Relaxed structures: Zr2Ti6Si7Ge

One point defect at a time was put into Zr2Ti6Si7Ge: Si vacancy (site 3 of 5); Ti vacancy (site 5 of 5); Zr vacancy. The perfect cell has 32 atoms. Its lattice was held, and the atoms relaxed.

Zr2Ti6Si7Ge (Cm), relaxed in r2SCAN:
{"group": "Cm", "cell": {"a": 10.194, "b": 7.375, "c": 8.348, "beta": 126.98}, "sites": [["Ge", "2a", 0.1175, 0, 0.7827], ["Si", "2a", 0.112, 0.5, 0.7808], ["Si", "2a", 0.4832, 0, 0.3027], ["Si", "2a", 0.4858, 0.5, 0.3069], ["Si", "4b", 0.0768, 0.2496, 0.2117], ["Si", "4b", 0.4241, 0.2477, 0.7005], ["Ti", "2a", 0.2985, 0.5, 0.4261], ["Ti", "2a", 0.3002, 0, 0.4264], ["Ti", "2a", 0.4249, 0.5, 0.9257], ["Ti", "2a", 0.4316, 0, 0.9292], ["Ti", "4b", 0.1226, 0.2537, 0.5714], ["Zr", "4b", 0.2527, 0.2526, 0.0761]]}

Zr2Ti6Si7Ge (Cm), relaxed in PBEsol:
{"group": "Cm", "cell": {"a": 10.136, "b": 7.346, "c": 8.284, "beta": 127.06}, "sites": [["Ge", "2a", 0.3818, 0.5, 0.2173], ["Si", "2a", 0.015, 0, 0.6926], ["Si", "2a", 0.0175, 0.5, 0.6971], ["Si", "2a", 0.3871, 0, 0.219], ["Si", "4b", 0.0766, 0.2521, 0.2993], ["Si", "4b", 0.4226, 0.2504, 0.7886], ["Ti", "2a", 0.0684, 0.5, 0.0709], ["Ti", "2a", 0.0746, 0, 0.0741], ["Ti", "2a", 0.2003, 0.5, 0.5738], ["Ti", "2a", 0.2018, 0, 0.574], ["Ti", "4b", 0.3776, 0.2463, 0.4284], ["Zr", "4b", 0.247, 0.2475, 0.9243]]}

A neutral Si vacancy (site 3 of 5) in Zr2Ti6Si7Ge (Cm), 32-atom cell, relaxed in r2SCAN:
31
Lattice="0 -7.3748 0 0.0375 3.6874 -6.6693 10.1939 0 -0.0572" pbc="T T T"
Ti 9.902 0 -6.263
Ti 4.812 -3.687 -6.237
Ti 9.857 -3.687 -6.239
Ti 4.749 0 -6.14
Si 2.33 0 -5.251
Ge 7.43 0 -5.264
Ge 2.363 -3.687 -5.199
Si 7.388 -3.687 -5.25
Si 5.873 -1.862 -4.69
Si 0.792 -1.815 -4.701
Si 0.792 1.815 -4.701
Si 5.873 1.862 -4.69
Ti 8.56 -1.874 -3.861
Ti 8.56 1.874 -3.861
Ti 3.452 -1.792 -3.804
Ti 3.452 1.792 -3.804
Ti 0.809 -3.687 -2.887
Ti 6.023 -3.687 -2.881
Ti 0.933 0 -2.851
Ti 5.988 0 -2.848
Si 8.48 -3.687 -2.058
Si 8.5 0 -2.09
Si 3.44 0 -1.992
Si 9.906 -5.535 -1.471
Si 4.74 -5.439 -1.469
Si 4.74 -1.935 -1.469
Si 9.906 -1.84 -1.471
Zr 7.266 -5.559 -0.553
Zr 7.266 -1.816 -0.553
Zr 2.206 -5.507 -0.528
Zr 2.206 -1.868 -0.528

A neutral Si vacancy (site 3 of 5) in Zr2Ti6Si7Ge (Cm), 32-atom cell, relaxed in PBEsol:
31
Lattice="0 -7.3457 0 0.0381 3.6729 -6.6117 10.1358 0 -0.0579" pbc="T T T"
Ti 4.786 -3.673 -6.188
Ti 9.803 -3.673 -6.185
Ti 9.847 0 -6.208
Ti 4.728 0 -6.093
Ge 2.351 -3.673 -5.171
Si 7.353 -3.673 -5.208
Si 2.324 0 -5.197
Ge 7.394 0 -5.219
Si 5.831 -1.854 -4.65
Si 0.781 -1.811 -4.659
Si 0.781 1.811 -4.659
Si 5.831 1.854 -4.65
Ti 8.508 -1.865 -3.831
Ti 3.424 -1.802 -3.766
Ti 3.424 1.802 -3.766
Ti 8.508 1.865 -3.831
Ti 0.821 -3.673 -2.854
Ti 5.987 -3.673 -2.857
Ti 0.922 0 -2.824
Ti 5.949 0 -2.823
Si 8.441 0 -2.076
Si 8.427 -3.673 -2.045
Si 3.412 0 -1.979
Si 9.857 -5.514 -1.456
Si 4.72 -5.411 -1.456
Si 4.72 -1.935 -1.456
Si 9.857 -1.832 -1.456
Zr 2.199 -5.476 -0.525
Zr 7.229 -5.535 -0.548
Zr 2.199 -1.869 -0.525
Zr 7.229 -1.811 -0.548

A neutral Ti vacancy (site 5 of 5) in Zr2Ti6Si7Ge (Cm), 32-atom cell, relaxed in r2SCAN:
31
Lattice="0 -7.3748 0 0.0375 3.6874 -6.6693 10.1939 0 -0.0572" pbc="T T T"
Ti 9.9 0 -6.271
Ti 4.788 -3.687 -6.201
Ti 4.741 0 -6.196
Ge 7.455 0 -5.274
Ge 2.308 -3.687 -5.244
Si 7.388 -3.687 -5.243
Si 2.263 0 -5.197
Si 0.75 -1.858 -4.732
Si 5.877 -1.865 -4.705
Si 0.75 1.858 -4.732
Si 5.877 1.865 -4.705
Ti 8.542 -1.862 -3.845
Ti 3.455 -1.826 -3.826
Ti 3.455 1.826 -3.826
Ti 8.542 1.862 -3.845
Ti 6.01 -3.687 -2.863
Ti 0.928 0 -2.873
Ti 6.003 0 -2.892
Ti 0.887 -3.687 -2.847
Si 3.393 -3.687 -2.065
Si 8.539 -3.687 -2.065
Si 8.501 0 -2.072
Si 3.389 0 -2.043
Si 9.9 -5.559 -1.435
Si 4.813 -5.534 -1.439
Si 4.813 -1.841 -1.439
Si 9.9 -1.816 -1.435
Zr 7.286 -5.547 -0.551
Zr 7.286 -1.828 -0.551
Zr 2.197 -5.502 -0.516
Zr 2.197 -1.873 -0.516

A neutral Ti vacancy (site 5 of 5) in Zr2Ti6Si7Ge (Cm), 32-atom cell, relaxed in PBEsol:
31
Lattice="0 -7.3457 0 0.0381 3.6729 -6.6117 10.1358 0 -0.0579" pbc="T T T"
Ti 4.764 -3.673 -6.152
Ti 9.842 0 -6.214
Ti 4.718 0 -6.143
Ge 2.307 -3.673 -5.201
Si 7.377 -3.673 -5.206
Si 2.25 0 -5.153
Ge 7.416 0 -5.224
Si 0.728 -1.863 -4.705
Si 5.842 -1.861 -4.667
Si 0.728 1.863 -4.705
Si 5.842 1.861 -4.667
Ti 8.49 -1.851 -3.804
Ti 3.433 -1.818 -3.799
Ti 3.433 1.818 -3.799
Ti 8.49 1.851 -3.804
Ti 0.91 0 -2.856
Ti 5.964 0 -2.868
Ti 0.88 -3.673 -2.817
Ti 5.977 -3.673 -2.839
Si 3.368 -3.673 -2.056
Si 8.438 0 -2.053
Si 8.489 -3.673 -2.041
Si 3.358 0 -2.031
Si 4.793 -5.512 -1.429
Si 9.854 -5.547 -1.406
Si 4.793 -1.834 -1.429
Si 9.854 -1.799 -1.406
Zr 2.196 -5.478 -0.512
Zr 7.247 -5.521 -0.543
Zr 2.196 -1.867 -0.512
Zr 7.247 -1.824 -0.543

A neutral Zr vacancy in Zr2Ti6Si7Ge (Cm), 32-atom cell, relaxed in r2SCAN:
31
Lattice="0 -7.3748 0 0.0375 3.6874 -6.6693 10.1939 0 -0.0572" pbc="T T T"
Ti 4.794 -3.667 -6.227
Ti 9.828 -3.665 -6.214
Ti 4.741 -0.012 -6.206
Ti 9.879 -0.026 -6.234
Ge 2.31 -3.802 -5.376
Ge 7.427 0.002 -5.251
Si 2.271 0.074 -5.32
Si 7.382 -3.686 -5.237
Si 5.864 -1.857 -4.706
Si 0.863 -1.832 -4.683
Si 0.764 1.826 -4.723
Si 5.858 1.865 -4.699
Ti 8.596 -1.868 -3.867
Ti 3.441 -1.826 -3.859
Ti 3.457 1.823 -3.793
Ti 8.565 1.869 -3.831
Ti 0.886 -3.696 -2.878
Ti 5.992 -3.673 -2.872
Ti 0.899 0.012 -2.877
Ti 5.977 -0.006 -2.872
Si 8.515 -3.661 -2.052
Si 8.521 -0.026 -2.076
Si 3.339 -3.613 -1.975
Si 3.342 -0.066 -1.961
Si 4.774 -5.524 -1.468
Si 9.916 -5.533 -1.463
Si 4.779 -1.842 -1.405
Si 10.043 -1.842 -1.407
Zr 7.279 -5.548 -0.56
Zr 7.296 -1.824 -0.553
Zr 2.187 -5.513 -0.511

A neutral Zr vacancy in Zr2Ti6Si7Ge (Cm), 32-atom cell, relaxed in PBEsol:
31
Lattice="0 -7.3457 0 0.0381 3.6729 -6.6117 10.1358 0 -0.0579" pbc="T T T"
Ti 4.775 -3.649 -6.171
Ti 9.774 -3.646 -6.163
Ti 4.726 -0.014 -6.151
Ti 9.821 -0.03 -6.182
Ge 2.306 -3.802 -5.352
Si 2.269 0.086 -5.293
Si 7.347 -3.671 -5.191
Ge 7.39 0.001 -5.203
Si 0.859 -1.827 -4.65
Si 5.828 -1.848 -4.662
Si 0.744 1.819 -4.685
Si 5.814 1.857 -4.656
Ti 8.549 -1.86 -3.836
Ti 3.419 -1.819 -3.835
Ti 3.424 1.817 -3.753
Ti 8.507 1.862 -3.799
Ti 0.877 -3.685 -2.861
Ti 0.889 0.013 -2.859
Ti 5.954 -3.658 -2.842
Ti 5.94 -0.006 -2.843
Si 8.468 -0.031 -2.059
Si 3.302 -3.586 -1.951
Si 8.463 -3.64 -2.034
Si 3.306 -0.076 -1.937
Si 4.748 -5.502 -1.455
Si 9.862 -5.511 -1.454
Si 4.765 -1.834 -1.388
Si 10.024 -1.835 -1.38
Zr 7.24 -5.525 -0.554
Zr 2.176 -5.491 -0.509
Zr 7.263 -1.817 -0.541
